Relaxed structures: Ge3Si7C2

One point defect at a time was put into Ge3Si7C2: Si vacancy (site 4 of 7); Ge vacancy (next to 4 Si). The perfect cell has 36 atoms. Its lattice was held, and the atoms relaxed.

A neutral Si vacancy (site 4 of 7) in Ge3Si7C2 (Cm), 36-atom cell, relaxed in r2SCAN (doubtful: the result may have an error that comes from the set-up or the analysis):
35
Lattice="6.0479 5.4231 0.0183 -6.0479 5.4231 -0.0183 -4.3702 0 9.3572" pbc="T T T"
Ge -2.129 3.949 0.52
Ge -2.129 6.897 0.52
Si 1.439 1.798 0.636
Si 1.462 5.423 0.61
Ge 3.937 5.423 0.573
Si 1.439 9.048 0.636
Si 0.755 3.628 1.912
Si -5.333 5.423 1.898
Si 0.755 7.218 1.912
C -1.122 3.663 2.325
C -1.122 7.183 2.325
C 4.902 5.423 2.365
Si -1.599 1.813 3.171
Si -1.568 5.423 3.213
Si -1.599 9.033 3.171
Si -3.838 5.423 3.731
Si 2.197 3.602 3.778
Si 2.197 7.244 3.778
Si -4.307 3.636 5.103
Si 1.772 5.423 5.12
Si -4.307 7.21 5.103
Ge -0.603 1.746 5.371
Ge -0.576 5.423 5.385
Ge -0.603 9.1 5.371
Si -1.002 3.579 6.739
Si -1.002 7.267 6.739
Si -7.052 5.423 6.863
Ge -3.317 3.666 7.297
Ge -9.398 5.423 7.307
Ge -3.317 7.181 7.297
C -3.501 5.423 8.223
C -3.827 1.838 8.303
C -3.827 9.008 8.303
Si -5.703 1.947 8.617
Si -5.703 8.899 8.617

A neutral Si vacancy (site 4 of 7) in Ge3Si7C2 (Cm), 36-atom cell, relaxed in PBEsol (doubtful: the result may have an error that comes from the set-up or the analysis):
35
Lattice="6.0249 5.4071 0.0102 -6.0249 5.4071 -0.0102 -4.3661 0 9.3488" pbc="T T T"
Ge -2.11 3.963 0.505
Ge -2.11 6.851 0.505
Si 1.443 1.793 0.622
Si 1.447 5.407 0.607
Ge 3.914 5.407 0.561
Si 1.443 9.021 0.622
Si 0.736 3.611 1.912
Si -5.331 5.407 1.897
Si 0.736 7.203 1.912
C -1.131 3.644 2.322
C -1.131 7.17 2.322
C 4.865 5.407 2.351
Si -1.597 1.81 3.151
Si -1.568 5.407 3.187
Si -1.597 9.005 3.151
Si -3.832 5.407 3.717
Si 2.181 3.588 3.763
Si 2.181 7.226 3.763
Si -4.311 3.628 5.108
Si 1.771 5.407 5.122
Si -4.311 7.187 5.108
Ge -0.634 1.691 5.368
Ge -0.582 5.407 5.359
Ge -0.634 9.123 5.368
Si -1.007 3.558 6.724
Si -1.007 7.256 6.724
Si -6.941 5.407 7.014
Ge -3.321 3.651 7.298
Ge -9.333 5.407 7.313
Ge -3.321 7.163 7.298
C -3.522 5.407 8.215
C -3.814 1.833 8.285
C -3.814 8.982 8.285
Si -5.684 1.944 8.609
Si -5.684 8.87 8.609

A neutral Ge vacancy (next to 4 Si) in Ge3Si7C2 (Cm), 36-atom cell, relaxed in r2SCAN:
35
Lattice="6.0479 5.4231 0.0183 -6.0479 5.4231 -0.0183 -4.3702 0 9.3572" pbc="T T T"
Ge -2.123 3.614 0.531
Ge 3.925 5.424 0.55
Si 1.439 1.808 0.635
Si 1.472 5.456 0.597
Ge -2.05 7.231 0.647
Si 1.472 9.006 0.597
Si 0.773 3.662 1.878
Si -5.275 5.377 1.86
Si 0.853 7.231 1.976
C -1.101 3.647 2.321
C -1.101 10.815 2.321
C -1.036 7.231 2.447
Si -1.555 5.428 3.242
Si -1.555 9.034 3.242
Si -1.315 1.808 3.272
Si -3.862 5.46 3.743
Si 2.186 3.578 3.761
Si -3.673 1.808 3.854
Si -4.853 7.231 4.903
Si -4.276 3.648 5.115
Si 1.772 5.391 5.133
Ge -6.62 3.821 5.392
Ge -0.573 5.218 5.41
Si -1.096 7.231 6.683
Si -0.975 3.15 6.773
Si -7.023 5.888 6.754
Ge -3.477 7.231 7.156
Ge -3.294 3.588 7.308
Ge -9.342 5.451 7.289
C -3.856 1.808 8.297
C -3.801 5.446 8.268
C -3.801 9.016 8.268
Si -5.744 1.808 8.59
Si -5.68 5.453 8.625
Si -5.68 9.009 8.625

A neutral Ge vacancy (next to 4 Si) in Ge3Si7C2 (Cm), 36-atom cell, relaxed in PBEsol:
35
Lattice="6.0249 5.4071 0.0102 -6.0249 5.4071 -0.0102 -4.3661 0 9.3488" pbc="T T T"
Si 1.43 1.802 0.636
Ge -2.115 3.606 0.551
Si 1.471 5.441 0.59
Ge 3.91 5.406 0.561
Ge -2.047 7.209 0.648
Si 1.471 8.978 0.59
Si 0.751 3.657 1.894
Si -5.274 5.355 1.884
Si 0.842 7.209 1.982
C -1.12 3.652 2.333
C -1.12 10.767 2.333
C -1.042 7.209 2.444
Si -1.564 5.427 3.233
Si -1.564 8.992 3.233
Si -1.285 1.802 3.297
Si -3.643 1.802 3.845
Si 2.152 3.526 3.776
Si -3.872 5.485 3.765
Si -5.002 7.209 4.938
Si -4.255 3.64 5.113
Si 1.77 5.372 5.124
Ge -6.603 3.796 5.388
Ge -0.578 5.215 5.398
Si -0.941 3.125 6.71
Si -6.966 5.887 6.699
Si -1.103 7.209 6.68
Ge -3.488 7.209 7.139
Ge -3.264 3.576 7.301
Ge -9.289 5.436 7.291
C -3.828 1.802 8.282
C -3.778 5.422 8.254
C -3.778 8.996 8.254
Si -5.712 1.802 8.58
Si -5.655 5.43 8.592
Si -5.655 8.988 8.592
